Relaxed structures: TaNbO4

Hydrostatic pressure was applied to TaNbO4. The atoms and the lattice relaxed at each pressure.

TaNbO4 (Pmmm), at 3 GPa, relaxed in r2SCAN (VASP):
{"group": "Pmmm", "cell": {"a": 2.869, "b": 6.979, "c": 6.985}, "sites": [["Nb", "1a", 0, 0, 0], ["Nb", "1f", 0.5, 0.5, 0], ["O", "2m", 0, 0.2851, 0], ["O", "2n", 0, 0.2137, 0.5], ["O", "2s", 0.5, 0, 0.2177], ["O", "2t", 0.5, 0.5, 0.29], ["Ta", "1d", 0.5, 0, 0.5], ["Ta", "1g", 0, 0.5, 0.5]]}

TaNbO4 (Pmmm), at 3 GPa, relaxed in PBEsol (VASP):
{"group": "Pmmm", "cell": {"a": 2.864, "b": 6.954, "c": 6.954}, "sites": [["Nb", "1a", 0, 0, 0], ["Nb", "1f", 0.5, 0.5, 0], ["O", "2m", 0, 0.2873, 0], ["O", "2n", 0, 0.2122, 0.5], ["O", "2s", 0.5, 0, 0.2151], ["O", "2t", 0.5, 0.5, 0.2907], ["Ta", "1d", 0.5, 0, 0.5], ["Ta", "1g", 0, 0.5, 0.5]]}

TaNbO4 (Pmmm), at 6 GPa, relaxed in r2SCAN (VASP):
{"group": "Pmmm", "cell": {"a": 2.857, "b": 6.957, "c": 6.963}, "sites": [["Nb", "1a", 0, 0, 0], ["Nb", "1f", 0.5, 0.5, 0], ["O", "2m", 0, 0.2849, 0], ["O", "2n", 0, 0.2139, 0.5], ["O", "2s", 0.5, 0, 0.2177], ["O", "2t", 0.5, 0.5, 0.2895], ["Ta", "1d", 0.5, 0, 0.5], ["Ta", "1g", 0, 0.5, 0.5]]}

TaNbO4 (Pmmm), at 6 GPa, relaxed in PBEsol (VASP):
{"group": "Pmmm", "cell": {"a": 2.852, "b": 6.931, "c": 6.931}, "sites": [["Nb", "1a", 0, 0, 0], ["Nb", "1f", 0.5, 0.5, 0], ["O", "2m", 0, 0.287, 0], ["O", "2n", 0, 0.2125, 0.5], ["O", "2s", 0.5, 0, 0.2152], ["O", "2t", 0.5, 0.5, 0.2902], ["Ta", "1d", 0.5, 0, 0.5], ["Ta", "1g", 0, 0.5, 0.5]]}

TaNbO4 (Pmmm), at 9 GPa, relaxed in r2SCAN (VASP):
{"group": "Pmmm", "cell": {"a": 2.845, "b": 6.936, "c": 6.942}, "sites": [["Nb", "1a", 0, 0, 0], ["Nb", "1f", 0.5, 0.5, 0], ["O", "2m", 0, 0.2847, 0], ["O", "2n", 0, 0.2141, 0.5], ["O", "2s", 0.5, 0, 0.2178], ["O", "2t", 0.5, 0.5, 0.289], ["Ta", "1d", 0.5, 0, 0.5], ["Ta", "1g", 0, 0.5, 0.5]]}

TaNbO4 (Pmmm), at 9 GPa, relaxed in PBEsol (VASP):
{"group": "Pmmm", "cell": {"a": 2.841, "b": 6.91, "c": 6.91}, "sites": [["Nb", "1a", 0, 0, 0], ["Nb", "1d", 0.5, 0, 0.5], ["O", "2o", 0.5, 0.2152, 0], ["O", "2p", 0.5, 0.2898, 0.5], ["O", "2q", 0, 0, 0.2868], ["O", "2r", 0, 0.5, 0.2127], ["Ta", "1f", 0.5, 0.5, 0], ["Ta", "1g", 0, 0.5, 0.5]]}
